Relaxed structures: Si3N4

In Si3N4, a fraction x of the Si atoms was replaced by Sn. Every composition used one cell of 14 atoms with 6 of these sites, and the atoms and the lattice relaxed.

Si3N4 (Fd-3m), relaxed in AM05 (VASP):
{"group": "Fd-3m", "origin": 2, "cell": {"a": 7.74}, "sites": [["N", "32e", 0.0074, 0.0074, 0.7426], ["Si", "8a", 0.125, 0.125, 0.125], ["Si", "16d", 0, 0, 0.5]]}

Si3N4 (Fd-3m), relaxed in SOGGA (VASP):
{"group": "Fd-3m", "origin": 2, "cell": {"a": 7.735}, "sites": [["N", "32e", 0.0074, 0.0074, 0.7426], ["Si", "8a", 0.125, 0.125, 0.125], ["Si", "16d", 0, 0, 0.5]]}

SnSi5N8 (F-43m), relaxed in HSE06 (our DFT code):
{"group": "F-43m", "cell": {"a": 7.948}, "sites": [["N", "16e", 0.1079, 0.1079, 0.1079], ["N", "16e", 0.1325, 0.1325, 0.6325], ["Si", "4b", 0, 0, 0.5], ["Si", "16e", 0.1236, 0.1236, 0.8764], ["Sn", "4c", 0.25, 0.25, 0.25]]}

SnSi5N8 (F-43m), relaxed in r2SCAN (our DFT code):
{"group": "F-43m", "cell": {"a": 7.972}, "sites": [["N", "16e", 0.1078, 0.1078, 0.1078], ["N", "16e", 0.1325, 0.1325, 0.6325], ["Si", "4b", 0, 0, 0.5], ["Si", "16e", 0.1235, 0.1235, 0.8765], ["Sn", "4c", 0.25, 0.25, 0.25]]}

SnSi5N8 (F-43m), relaxed in AM05 (VASP):
{"group": "F-43m", "cell": {"a": 7.981}, "sites": [["N", "16e", 0.1077, 0.1077, 0.1077], ["N", "16e", 0.1325, 0.1325, 0.6325], ["Si", "4b", 0, 0, 0.5], ["Si", "16e", 0.1237, 0.1237, 0.8763], ["Sn", "4c", 0.25, 0.25, 0.25]]}

SnSi5N8 (F-43m), relaxed in SOGGA (VASP):
{"group": "F-43m", "cell": {"a": 7.968}, "sites": [["N", "16e", 0.1079, 0.1079, 0.1079], ["N", "16e", 0.1325, 0.1325, 0.6325], ["Si", "4b", 0, 0, 0.5], ["Si", "16e", 0.1238, 0.1238, 0.8762], ["Sn", "4c", 0.25, 0.25, 0.25]]}

Sn2SiN4 (Imma), relaxed in PBEsol (our DFT code):
{"group": "Imma", "cell": {"a": 6.053, "b": 6.16, "c": 8.628}, "sites": [["N", "8h", 0, 0.0394, 0.7511], ["N", "8i", 0.2379, 0.25, 0.97], ["Si", "4d", 0.25, 0.25, 0.75], ["Sn", "4a", 0, 0, 0], ["Sn", "4e", 0, 0.25, 0.3808]]}

Sn2SiN4 (Imma), relaxed in r2SCAN (our DFT code):
{"group": "Imma", "cell": {"a": 6.056, "b": 6.162, "c": 8.613}, "sites": [["N", "8h", 0, 0.0387, 0.7512], ["N", "8i", 0.2374, 0.25, 0.9703], ["Si", "4d", 0.25, 0.25, 0.75], ["Sn", "4a", 0, 0, 0], ["Sn", "4e", 0, 0.25, 0.3813]]}

Sn2SiN4 (Imma), relaxed in AM05 (VASP):
{"group": "Imma", "cell": {"a": 6.06, "b": 6.166, "c": 8.637}, "sites": [["N", "8h", 0, 0.0397, 0.751], ["N", "8i", 0.238, 0.25, 0.9697], ["Si", "4d", 0.25, 0.25, 0.75], ["Sn", "4a", 0, 0, 0], ["Sn", "4e", 0, 0.25, 0.3811]]}

Sn2SiN4 (Imma), relaxed in SOGGA (VASP):
{"group": "Imma", "cell": {"a": 6.038, "b": 6.144, "c": 8.616}, "sites": [["N", "8h", 0, 0.0393, 0.751], ["N", "8i", 0.2382, 0.25, 0.9701], ["Si", "4d", 0.25, 0.25, 0.75], ["Sn", "4a", 0, 0, 0], ["Sn", "4e", 0, 0.25, 0.3807]]}

Sn5SiN8 (R-3m), relaxed in PBEsol (our DFT code):
{"group": "R-3m", "cell": {"a": 6.26, "c": 15.278}, "sites": [["N", "6c", 0, 0, 0.2604], ["N", "18h", 0.0407, 0.5203, 0.2449], ["Si", "3b", 0, 0, 0.5], ["Sn", "6c", 0, 0, 0.1273], ["Sn", "9e", 0, 0.5, 0]]}

Sn5SiN8 (R-3m), relaxed in AM05 (VASP):
{"group": "R-3m", "cell": {"a": 6.267, "c": 15.296}, "sites": [["N", "6c", 0, 0, 0.2604], ["N", "18h", 0.0409, 0.5204, 0.2448], ["Si", "3b", 0, 0, 0.5], ["Sn", "6c", 0, 0, 0.1274], ["Sn", "9e", 0, 0.5, 0]]}

Sn5SiN8 (R-3m), relaxed in SOGGA (VASP):
{"group": "R-3m", "cell": {"a": 6.245, "c": 15.247}, "sites": [["N", "6c", 0, 0, 0.2603], ["N", "18h", 0.0405, 0.5202, 0.2448], ["Si", "3b", 0, 0, 0.5], ["Sn", "6c", 0, 0, 0.1273], ["Sn", "9e", 0, 0.5, 0]]}

Sn3N4 (Fd-3m), relaxed in HSE06 (our DFT code):
{"group": "Fd-3m", "origin": 2, "cell": {"a": 9.0}, "sites": [["N", "32e", 0.0089, 0.0089, 0.7411], ["Sn", "8a", 0.125, 0.125, 0.125], ["Sn", "16d", 0, 0, 0.5]]}

Sn3N4 (Fd-3m), relaxed in AM05 (VASP):
{"group": "Fd-3m", "origin": 2, "cell": {"a": 9.051}, "sites": [["N", "32e", 0.009, 0.009, 0.741], ["Sn", "8a", 0.125, 0.125, 0.125], ["Sn", "16d", 0, 0, 0.5]]}

Sn3N4 (Fd-3m), relaxed in SOGGA (VASP):
{"group": "Fd-3m", "origin": 2, "cell": {"a": 9.021}, "sites": [["N", "32e", 0.0089, 0.0089, 0.7411], ["Sn", "8a", 0.125, 0.125, 0.125], ["Sn", "16d", 0, 0, 0.5]]}
